Crystal record: La2BiAsO4Te2 (Amm2)

La2BiAsO4Te2 was built from LaBiO2Te (I4mm) by replacing 50% of the Bi by Sb in an ordered pattern, then replacing Sb by As.

Method
The geometry is from PBEsol (VASP, 520 eV cutoff) under symmetry constraints. Single-point runs followed with the hybrid HSE06 (VASP). Values from the machine-learned potential SevenNet-l3i5 and r2SCAN (VASP) follow a separate relaxation.

Computing times, on virtual CPUs of a shared AMD EPYC server
Method | k-points | One run
PBEsol (VASP) | 4×5×5 | 5.2 min on 1 CPU
r2SCAN (VASP) | 4×5×5 | 8.9 min on 4 CPUs
HSE06 (VASP) | 2×3×3 | 3 min on 12 CPUs
HSE12 (VASP) | 2×3×3 | 3.8 min on 12 CPUs
SevenNet-l3i5 | n/a | under 1 s on 1 CPU
One run is the wall time to compute the 10-atom cell from scratch, at fixed geometry with those k-points, plus any analysis of its bands, orbitals and charges, which differs between methods.

A machine-learned potential finds that this structure, once disturbed, distorts and gains at least 59 meV per atom. Spin-orbit coupling is left out of the properties listed below, though the crystal holds Bi and Te.

Structure
The crystal is orthorhombic (Amm2). Its primitive cell in fractional coordinates:
a, b, c = 5.596, 5.597, 6.892 Å; α, β, γ = 113.95°, 90°, 90°
O 0.7668 0.6315 0.7955
O 0.2332 0.164 0.7955
O 0.7668 0.164 0.7955
O 0.2332 0.6315 0.7955
Te 0.5 0.152 0.304
Te 0 0.6565 0.3131
La 0 0.0053 0.0107
La 0.5 0.4984 0.9967
As 0 0.3345 0.669
Bi 0.5 0.7966 0.5931

As has 4 O at 2.01 Å.

Properties
Property | PBEsol | HSE06 | SevenNet-l3i5 | r2SCAN
Band gap (eV) | 0.22 | 0.77 | n/a | 0.37
Formation energy (eV/atom) | −1.893 | n/a | −1.852 | −2.007
Volume per atom (Å³) | 19.73 | n/a | 20.82 | 20.41
Harmonic-mean electron mass (m_e) | n/a | n/a | n/a | 0.176
Harmonic-mean hole mass (m_e) | n/a | n/a | n/a | 0.77
Highest TO phonon at Γ (cm⁻¹) | 533 | n/a | 492 | 545

Stability
At 0 K, PBEsol finds it unstable, with imaginary vibration at the zone centre (down to 55i cm⁻¹).